Relaxed structures: BaTi2HfO6

In BaTi2HfO6 at 6 GPa, every Ti atom was replaced by Al, La or Bi. Each began in the structure of BaTi2HfO6, and the atoms and the lattice relaxed at 6 GPa within its symmetry.

BaAl2HfO6 (R32), at 6 GPa, relaxed in PBEsol (VASP):
{"group": "R32", "cell": {"a": 5.277, "c": 12.888}, "sites": [["Al", "6c", 0, 0, 0.247], ["Ba", "3b", 0, 0, 0.5], ["Hf", "3a", 0, 0, 0], ["O", "9d", 0, 0.3869, 0], ["O", "9e", 0, 0.5346, 0.5]]}

BaLa2HfO6 (R32), at 6 GPa, relaxed in PBEsol (VASP):
{"group": "R32", "cell": {"a": 6.168, "c": 14.747}, "sites": [["Ba", "3b", 0, 0, 0.5], ["Hf", "3a", 0, 0, 0], ["La", "6c", 0, 0, 0.2521], ["O", "9d", 0, 0.3138, 0], ["O", "9e", 0, 0.6009, 0.5]]}

BaBi2HfO6 (R32), at 6 GPa, relaxed in PBEsol (VASP):
{"group": "R32", "cell": {"a": 6.114, "c": 14.364}, "sites": [["Ba", "3b", 0, 0, 0.5], ["Bi", "6c", 0, 0, 0.2518], ["Hf", "3a", 0, 0, 0], ["O", "9d", 0, 0.3157, 0], ["O", "9e", 0, 0.5891, 0.5]]}
